Relaxed structures: WMo3O12

Biaxial strain was applied to a sheet of WMo3O12 in its plane. Positive strain is tensile. Only the atoms relaxed in the strained cells.

A sheet of WMo3O12, relaxed in r2SCAN (VASP):
16
Lattice="7.3815 0 0 0 3.8442 0 0 0 19.312" pbc="T T F"
O 1.825 0.588 6.484
O 5.556 0.588 6.484
Mo 1.847 0.462 8.148
Mo 5.535 0.462 8.148
O 1.847 2.56 8.397
O 5.535 2.56 8.397
O 0 0.689 8.71
O 3.691 0.72 8.672
O 1.856 0.691 10.595
O 5.525 0.691 10.595
O 0 2.577 10.887
O 3.691 2.704 10.882
W 0 0.557 11.135
Mo 3.691 0.963 11.145
O 0 0.638 12.828
O 3.691 0.84 12.806

A sheet of WMo3O12, relaxed in PBE (GPAW):
16
Lattice="7.3779 0 0 0 3.8918 0 0 0 19.312" pbc="T T F"
O 1.815 0.6 6.451
O 5.563 0.6 6.451
Mo 1.845 0.455 8.116
Mo 5.533 0.455 8.116
O 1.846 2.607 8.346
O 5.532 2.607 8.346
O 3.689 0.735 8.64
O 0 0.703 8.695
O 1.857 0.704 10.622
O 5.52 0.704 10.622
O 0 2.608 10.928
O 3.689 2.732 10.937
W 0 0.521 11.161
Mo 3.689 0.998 11.183
O 3.689 0.859 12.845
O 0 0.63 12.852

A sheet of WMo3O12, -2% biaxial strain in its plane, relaxed in r2SCAN (VASP):
16
Lattice="7.2338 0 0 0 3.7667 0 0 0 19.312" pbc="T T F"
O 1.769 0.542 6.412
O 5.465 0.542 6.412
Mo 1.805 0.456 8.079
Mo 5.429 0.456 8.079
O 1.805 2.476 8.378
O 5.429 2.476 8.378
O 3.617 0.691 8.626
O 0 0.681 8.698
O 1.826 0.634 10.616
O 5.407 0.634 10.616
O 0 2.576 10.899
O 3.617 2.621 10.921
W 0 0.75 11.188
Mo 3.617 0.878 11.229
O 0 0.715 12.885
O 3.617 0.793 12.894

A sheet of WMo3O12, -2% biaxial strain in its plane, relaxed in PBE (GPAW):
16
Lattice="7.2311 0 0 0 3.8136 0 0 0 19.312" pbc="T T F"
O 1.737 0.541 6.355
O 5.494 0.541 6.355
Mo 1.799 0.44 8.021
Mo 5.432 0.44 8.021
O 1.802 2.513 8.301
O 5.43 2.513 8.301
O 3.616 0.7 8.545
O 0 0.694 8.677
O 1.836 0.636 10.665
O 5.395 0.636 10.665
O 0 2.614 10.949
O 3.616 2.638 11.029
W 0 0.8 11.221
Mo 3.616 0.9 11.313
O 0 0.745 12.915
O 3.616 0.796 12.978

A sheet of WMo3O12, -1% biaxial strain in its plane, relaxed in r2SCAN (VASP):
16
Lattice="7.3076 0 0 0 3.8051 0 0 0 19.312" pbc="T T F"
O 1.8 0.544 6.451
O 5.508 0.544 6.451
Mo 1.826 0.439 8.117
Mo 5.482 0.439 8.117
O 1.825 2.498 8.39
O 5.482 2.498 8.39
O 0 0.68 8.703
O 3.654 0.688 8.652
O 1.841 0.644 10.603
O 5.467 0.644 10.603
O 0 2.614 10.889
O 3.654 2.643 10.902
W 0 0.795 11.157
Mo 3.654 0.899 11.185
O 3.654 0.798 12.848
O 0 0.739 12.852

A sheet of WMo3O12, -1% biaxial strain in its plane, relaxed in PBE (GPAW):
16
Lattice="7.3049 0 0 0 3.8525 0 0 0 19.312" pbc="T T F"
O 1.782 0.547 6.411
O 5.523 0.547 6.411
Mo 1.823 0.426 8.077
Mo 5.482 0.426 8.077
O 1.824 2.538 8.33
O 5.481 2.538 8.33
O 3.652 0.696 8.604
O 0 0.691 8.686
O 1.845 0.647 10.636
O 5.46 0.647 10.636
O 0 2.645 10.934
O 3.652 2.661 10.977
W 0 0.837 11.184
Mo 3.652 0.923 11.239
O 0 0.76 12.877
O 3.652 0.803 12.902

A sheet of WMo3O12, +1% biaxial strain in its plane, relaxed in r2SCAN (VASP):
16
Lattice="7.4552 0 0 0 3.882 0 0 0 19.312" pbc="T T F"
O 1.846 0.552 6.521
O 5.609 0.552 6.521
Mo 1.865 0.405 8.183
Mo 5.59 0.405 8.183
O 1.865 2.546 8.413
O 5.59 2.546 8.413
O 0 0.67 8.719
O 3.728 0.674 8.689
O 1.871 0.675 10.581
O 5.584 0.675 10.581
O 0 2.68 10.866
O 3.728 2.689 10.872
W 0 0.876 11.097
Mo 3.728 0.948 11.11
O 0 0.773 12.79
O 3.728 0.807 12.771

A sheet of WMo3O12, +1% biaxial strain in its plane, relaxed in PBE (GPAW):
16
Lattice="7.4525 0 0 0 3.9303 0 0 0 19.312" pbc="T T F"
O 1.845 0.559 6.498
O 5.608 0.559 6.498
Mo 1.865 0.393 8.161
Mo 5.588 0.393 8.161
O 1.864 2.589 8.372
O 5.588 2.589 8.372
O 0 0.677 8.708
O 3.726 0.681 8.673
O 1.871 0.682 10.597
O 5.581 0.682 10.597
O 0 2.706 10.901
O 3.726 2.707 10.917
W 0 0.913 11.115
Mo 3.726 0.973 11.136
O 0 0.788 12.806
O 3.726 0.813 12.797

A sheet of WMo3O12, +2% biaxial strain in its plane, relaxed in r2SCAN (VASP):
16
Lattice="7.529 0 0 0 3.9204 0 0 0 19.312" pbc="T T F"
O 1.872 0.557 6.554
O 5.657 0.557 6.554
Mo 1.885 0.387 8.214
Mo 5.644 0.387 8.214
O 1.884 2.57 8.424
O 5.645 2.57 8.424
O 0 0.661 8.727
O 3.765 0.664 8.71
O 1.887 0.696 10.568
O 5.642 0.696 10.568
O 0 2.711 10.853
O 3.765 2.712 10.86
W 0 0.916 11.069
Mo 3.765 0.974 11.077
O 3.765 0.81 12.735
O 0 0.788 12.76

A sheet of WMo3O12, +2% biaxial strain in its plane, relaxed in PBE (GPAW):
16
Lattice="7.5263 0 0 0 3.9693 0 0 0 19.312" pbc="T T F"
O 1.871 0.566 6.535
O 5.655 0.566 6.535
Mo 1.884 0.377 8.196
Mo 5.642 0.377 8.196
O 1.884 2.615 8.387
O 5.642 2.615 8.387
O 0 0.668 8.718
O 3.763 0.671 8.698
O 1.886 0.704 10.58
O 5.64 0.704 10.58
O 0 2.734 10.887
O 3.763 2.73 10.899
W 0 0.948 11.084
Mo 3.763 0.999 11.098
O 0 0.799 12.774
O 3.763 0.816 12.757
